Relaxed structures: Hf3Ti5N8

The amount of O in Hf3Ti5N8 was varied, by putting it in place of one N atom (site 3 of 4) in cells of 48 and 16 atoms. In each cell the atoms and the lattice relaxed.

Hf3Ti5N8 (R-3m), relaxed in r2SCAN+D3(BJ):
{"group": "R-3m", "cell": {"a": 3.067, "c": 59.98}, "sites": [["Hf", "3b", 0, 0, 0.5], ["Hf", "6c", 0, 0, 0.1217], ["N", "6c", 0, 0, 0.0597], ["N", "6c", 0, 0, 0.1893], ["N", "6c", 0, 0, 0.3135], ["N", "6c", 0, 0, 0.4331], ["Ti", "3a", 0, 0, 0], ["Ti", "6c", 0, 0, 0.254], ["Ti", "6c", 0, 0, 0.3732]]}

Hf3Ti5N8 (R-3m), relaxed in HSE06:
{"group": "R-3m", "cell": {"a": 3.062, "c": 60.108}, "sites": [["Hf", "3b", 0, 0, 0.5], ["Hf", "6c", 0, 0, 0.1217], ["N", "6c", 0, 0, 0.0595], ["N", "6c", 0, 0, 0.1894], ["N", "6c", 0, 0, 0.3135], ["N", "6c", 0, 0, 0.4328], ["Ti", "3a", 0, 0, 0], ["Ti", "6c", 0, 0, 0.2541], ["Ti", "6c", 0, 0, 0.3732]]}

O substituting for N (site 3 of 4) in Hf3Ti5N8 (R-3m), 4.17% O, relaxed in r2SCAN:
48
Lattice="0.0007 5.3339 -0.0003 4.6204 2.6676 -0.0006 -1.5381 -0.888 -20.1122" pbc="T T T"
Ti 3.069 1.787 -20.11
Ti 1.543 4.431 -20.11
N 1.541 2.668 -18.897
N 0.004 5.334 -18.91
N 3.083 5.336 -18.91
Ti 1.542 0.89 -17.699
Ti 0.002 3.557 -17.699
Ti 3.083 3.558 -17.703
N 0.001 1.778 -16.508
N 3.083 1.779 -16.509
N 1.543 4.447 -16.509
Ti 1.541 2.667 -15.313
Ti 0.002 5.334 -15.324
Ti 3.082 5.336 -15.324
N 1.542 0.89 -14.089
N 0.002 3.557 -14.089
N 3.082 3.557 -14.092
Hf 0.001 1.778 -12.767
Hf 1.542 4.448 -12.769
Hf 3.084 7.112 -12.769
N -0.004 0.004 -11.427
N 1.547 2.671 -11.433
N 3.082 5.329 -11.428
Hf 1.541 0.891 -10.071
Hf 0.003 3.556 -10.071
Hf 3.079 3.556 -10.046
N -0.01 1.772 -8.697
N 3.08 1.792 -8.696
N 1.553 4.438 -8.696
Hf 1.493 2.64 -7.383
Hf 0.049 5.307 -7.386
Hf 3.082 5.39 -7.386
O 3.081 3.556 -6.073
N 1.541 0.89 -6.023
N 0.001 3.556 -6.023
Ti 0.13 1.853 -4.751
Ti 1.413 4.52 -4.75
Ti 3.082 6.964 -4.751
N -0.018 0.011 -3.614
N 1.559 2.678 -3.614
N 3.082 5.313 -3.614
Ti 3.083 3.558 -2.485
Ti 1.539 0.89 -2.338
Ti 0.001 3.555 -2.338
N -0.011 1.771 -1.191
N 3.08 1.791 -1.193
N 1.552 4.439 -1.193
Ti 1.554 2.675 0.001

O substituting for N (site 3 of 4) in Hf3Ti5N8 (R-3m), 4.17% O, relaxed in PBEsol:
48
Lattice="0.0007 5.2991 -0.0004 4.5902 2.6501 -0.0009 -1.5272 -0.8817 -19.9836" pbc="T T T"
Ti 0.011 1.773 -19.982
Ti 3.055 1.773 -19.981
Ti 1.533 4.409 -19.981
N 1.532 2.651 -18.784
N 0.004 5.3 -18.793
N 3.063 5.302 -18.793
Ti 1.532 0.884 -17.594
Ti 0.002 3.534 -17.594
Ti 3.064 3.535 -17.597
N 0.002 1.767 -16.411
N 3.062 1.769 -16.412
N 1.533 4.417 -16.412
Ti 1.531 2.65 -15.223
Ti 0.004 5.3 -15.232
Ti 3.062 5.302 -15.233
N 1.532 0.885 -14.02
N 0.003 3.534 -14.02
N 3.062 3.534 -14.023
Hf 0.001 1.767 -12.692
Hf 1.532 4.42 -12.694
Hf 3.065 7.065 -12.695
N -0.003 0.004 -11.353
N 1.537 2.653 -11.358
N 3.062 5.295 -11.354
Hf 1.532 0.885 -10.005
Hf 0.003 3.534 -10.005
Hf 3.06 3.533 -9.985
N -0.006 1.763 -8.642
N 3.061 1.777 -8.641
N 1.54 4.411 -8.641
Hf 1.49 2.626 -7.327
Hf 0.043 5.276 -7.329
Hf 3.062 5.347 -7.329
N 1.531 0.884 -5.967
N 0.002 3.533 -5.967
O 3.061 3.533 -5.994
Ti 0.117 1.834 -4.716
Ti 1.416 4.483 -4.715
Ti 3.062 6.933 -4.716
N -0.018 0.011 -3.581
N 1.549 2.66 -3.581
N 3.062 5.278 -3.582
Ti 3.063 3.534 -2.445
Ti 1.529 0.884 -2.333
Ti 0.001 3.532 -2.333
N -0.009 1.761 -1.182
N 3.06 1.777 -1.185
N 1.54 4.411 -1.185

O substituting for N (site 3 of 4) in Hf3Ti5N8 (R-3m), 4.17% O, relaxed in r2SCAN+D3(BJ):
48
Lattice="0.0006 5.3126 -0.0003 4.6018 2.6568 -0.0006 -1.5321 -0.8846 -20.0346" pbc="T T T"
Ti 3.058 1.779 -20.033
Ti 1.536 4.415 -20.033
N 1.535 2.657 -18.828
N 0.003 5.313 -18.839
N 3.07 5.315 -18.839
Ti 1.535 0.886 -17.635
Ti 0.002 3.543 -17.635
Ti 3.07 3.543 -17.637
N 0.001 1.771 -16.449
N 3.07 1.772 -16.449
N 1.536 4.429 -16.449
Ti 1.534 2.656 -15.258
Ti 0.003 5.312 -15.268
Ti 3.069 5.315 -15.268
N 1.535 0.886 -14.042
N 0.002 3.543 -14.042
N 3.07 3.543 -14.045
Hf 0.001 1.771 -12.722
Hf 1.535 4.43 -12.723
Hf 3.071 7.083 -12.723
N -0.004 0.004 -11.384
N 1.541 2.66 -11.389
N 3.069 5.307 -11.384
Hf 1.535 0.887 -10.03
Hf 0.002 3.542 -10.03
Hf 3.067 3.542 -10.008
N -0.009 1.765 -8.662
N 3.068 1.784 -8.661
N 1.546 4.421 -8.661
Hf 0.047 5.287 -7.352
Hf 3.069 5.366 -7.352
Hf 1.488 2.63 -7.35
N 1.535 0.886 -5.993
N 0.001 3.542 -5.993
O 3.068 3.542 -6.031
Ti 0.122 1.841 -4.731
Ti 1.414 4.498 -4.73
Ti 3.069 6.944 -4.73
N -0.017 0.011 -3.595
N 1.552 2.667 -3.595
N 3.069 5.292 -3.596
Ti 3.07 3.543 -2.466
Ti 1.533 0.886 -2.333
Ti 0 3.541 -2.333
N -0.011 1.765 -1.186
N 3.068 1.784 -1.188
N 1.545 4.421 -1.188
Ti 1.546 2.663 0.001

O substituting for N (site 3 of 4) in Hf3Ti5N8 (R-3m), 4.17% O, relaxed in HSE06:
48
Lattice="0.0009 5.3124 -0.0003 4.602 2.6569 -0.0006 -1.5319 -0.8844 -20.0396" pbc="T T T"
N 1.535 2.657 -18.821
N 0.004 5.313 -18.843
N 3.071 5.315 -18.843
Ti 1.535 0.89 -17.637
Ti 0.005 3.54 -17.637
Ti 3.066 3.541 -17.641
N 0 1.77 -16.461
N 1.537 4.431 -16.462
N 3.073 7.084 -16.462
Ti 1.535 2.657 -15.265
Ti 0.004 5.312 -15.285
Ti 3.07 5.315 -15.286
N 0.002 3.543 -14.064
N 3.07 3.543 -14.067
N 1.537 6.198 -14.064
Hf 0 1.771 -12.732
Hf 1.536 4.431 -12.733
Hf 3.072 7.083 -12.733
N -0.005 0.004 -11.395
N 1.542 2.661 -11.404
N 3.07 5.306 -11.396
Hf 1.535 0.888 -10.037
Hf 0.004 3.541 -10.037
Hf 3.067 3.541 -10.011
N -0.009 1.765 -8.656
N 3.067 1.786 -8.656
N 1.547 4.419 -8.656
Hf 1.485 2.628 -7.343
Hf 0.051 5.285 -7.348
Hf 3.07 5.37 -7.348
N 0.001 3.543 -5.987
O 3.069 3.542 -6.028
N 1.536 6.198 -5.987
Ti 0.143 1.853 -4.724
Ti 1.392 4.511 -4.722
Ti 3.07 6.918 -4.722
N -0.016 0.01 -3.589
N 1.55 2.666 -3.59
N 3.069 5.294 -3.59
Ti 3.071 3.544 -2.508
Ti 1.531 0.887 -2.294
Ti 0 3.539 -2.294
N -0.017 1.761 -1.18
N 3.068 1.791 -1.183
N 1.551 4.418 -1.183
Ti 1.564 2.673 -0.005
Ti 4.573 2.676 -0.003
Ti 3.071 5.279 -0.003

O substituting for N (site 3 of 4) in Hf3Ti5N8 (R-3m), 12.5% O, relaxed in r2SCAN:
16
Lattice="1.537 2.6621 0 -1.537 2.6621 0 0 -1.7747 20.199" pbc="T T T"
Ti 0 0 0.032
N 0 3.549 1.212
Ti 0 1.775 2.417
N 0 0 3.62
Ti 0 3.549 4.814
N 0 1.775 6.029
Hf 0 0 7.345
N 0 3.549 8.707
Hf 0 1.775 10.087
N 0 0 11.408
Hf 0 3.549 12.708
O 0 1.775 14.171
Ti 0 0 15.532
N 0 3.549 16.599
Ti 0 1.775 17.787
N 0 0 19.023

O substituting for N (site 3 of 4) in Hf3Ti5N8 (R-3m), 12.5% O, relaxed in PBEsol:
16
Lattice="1.5274 2.6455 0 -1.5274 2.6455 0 0 -1.7637 20.0619" pbc="T T T"
Ti 0 0 0.028
N 0 3.527 1.2
Ti 0 1.764 2.396
N 0 0 3.587
Ti 0 3.527 4.772
N 0 1.764 5.971
Hf 0 0 7.295
N 0 3.527 8.648
Hf 0 1.764 10.016
N 0 0 11.345
Hf 0 3.527 12.641
O 0 1.764 14.09
Ti 0 0 15.42
N 0 3.527 16.49
Ti 0 1.764 17.673
N 0 0 18.891

O substituting for N (site 3 of 4) in Hf3Ti5N8 (R-3m), 12.5% O, relaxed in r2SCAN+D3(BJ):
16
Lattice="1.5309 2.6515 0 -1.5309 2.6515 0 0 -1.7677 20.121" pbc="T T T"
Ti 0 0 0.03
N 0 3.535 1.206
Ti 0 1.768 2.404
N 0 0 3.602
Ti 0 3.535 4.791
N 0 1.768 5.999
Hf 0 0 7.316
N 0 3.535 8.673
Hf 0 1.768 10.048
N 0 0 11.368
Hf 0 3.535 12.668
O 0 1.768 14.126
Ti 0 0 15.47
N 0 3.535 16.538
Ti 0 1.768 17.721
N 0 0 18.949

O substituting for N (site 3 of 4) in Hf3Ti5N8 (R-3m), 12.5% O, relaxed in HSE06:
16
Lattice="1.5317 2.6529 0 -1.5317 2.6529 0 0 -1.7686 20.1073" pbc="T T T"
Ti 0 0 0.03
N 0 3.537 1.196
Ti 0 1.769 2.395
N 0 0 3.592
Ti 0 3.537 4.778
N 0 1.769 5.974
Hf 0 0 7.299
N 0 3.537 8.663
Hf 0 1.769 10.046
N 0 0 11.362
Hf 0 3.537 12.657
O 0 1.769 14.121
Ti 0 0 15.504
N 0 3.537 16.542
Ti 0 1.769 17.696
N 0 0 18.95
